Tetragonal Cu2In5 from first principles

The starting structure is that of In (I4/mmm), with 2/7 of the In replaced by Cu in one ordered arrangement.

PBE: plane-wave DFT (VASP), gave the structure
PET-OMat-S: machine-learned potential, relaxed for itself

Computing times, on virtual CPUs of a shared server
Method | k-points | One run
PBE (VASP) | 11×11×11 | 3.3 min on 6 CPUs
r2SCAN (VASP) | 11×11×11 | 4.4 min on 16 CPUs
PET-OMat-S | n/a | under 1 s on 1 CPU
One run is the wall time to compute the 7-atom cell from scratch, at fixed geometry with those k-points, plus any analysis of its bands, orbitals and charges, which differs between methods.

A machine-learned potential finds that this structure, once disturbed, distorts and gains at least 38 meV per atom. The density of states is a broadened average over interpolated bands, and can be 20% or more from the value at the Fermi level itself.

The crystal is tetragonal (I4/mmm). Its primitive cell in POSCAR format:
Cu2In5
1.0
2.2974 2.2974 0
-2.2974 2.2974 0
2.2974 0 14.5884
Cu In
2 5
Direct
0.4418 0.5582 0.1163
0.5582 0.4418 0.8837
0.8828 0.1172 0.2343
0.2946 0.7054 0.4108
0.7054 0.2946 0.5892
0.1172 0.8828 0.7657
0 0 0

At 0 K, PET-OMat-S finds it unstable against strain. In PBE it is unstable against its elements.

Property | Method and value
Formation energy (eV/atom) | PBE gives 0.083, PET-OMat-S gives 0.070
Volume per atom (Å³) | PBE gives 22.00, PET-OMat-S gives 21.78
Density of states at E_F (states/eV per atom) | PBE gives 0.45

It has no band gap in PBE, and the states at the Fermi level are mainly In p and In s.